Relaxed structures: Cd2PI

In Cd2PI, one P atom in 7 was replaced by Si or S. All runs used one cell of 28 atoms, in which the atoms and the lattice relaxed.

Si substituting for P in Cd2PI (R3m), 1 in 7, spin-polarized, relaxed in PBE+D3(BJ) (VASP):
{"group": "R3", "cell": {"a": 11.547, "c": 22.757}, "sites": [["Cd", "3a", 0, 0, 0.1134], ["Cd", "3a", 0, 0, 0.6761], ["Cd", "9b", 0.0477, 0.2396, 0.7819], ["Cd", "9b", 0.0506, 0.2398, 0.3332], ["Cd", "9b", 0.1399, 0.7153, 0.6655], ["Cd", "9b", 0.1413, 0.7127, 0.1152], ["I", "3a", 0, 0, 0.263], ["I", "9b", 0.0478, 0.24, 0.9308], ["I", "9b", 0.1427, 0.7152, 0.262], ["P", "9b", 0.0461, 0.2365, 0.4413], ["P", "9b", 0.1431, 0.7138, 0.7736], ["Si", "3a", 0, 0, 0.7874]]}

S substituting for P in Cd2PI (R3m), 1 in 7, relaxed in PBE+D3(BJ) (VASP):
{"group": "R3", "cell": {"a": 11.578, "c": 22.708}, "sites": [["Cd", "3a", 0, 0, 0.0955], ["Cd", "3a", 0, 0, 0.5436], ["Cd", "9b", 0.0491, 0.2451, 0.2133], ["Cd", "9b", 0.0494, 0.2387, 0.7618], ["Cd", "9b", 0.1414, 0.7152, 0.0948], ["Cd", "9b", 0.1464, 0.7194, 0.545], ["I", "3a", 0, 0, 0.692], ["I", "9b", 0.0468, 0.238, 0.3587], ["I", "9b", 0.1372, 0.7162, 0.6901], ["P", "9b", 0.0523, 0.2389, 0.8701], ["P", "9b", 0.1418, 0.713, 0.2031], ["S", "3a", 0, 0, 0.2082]]}
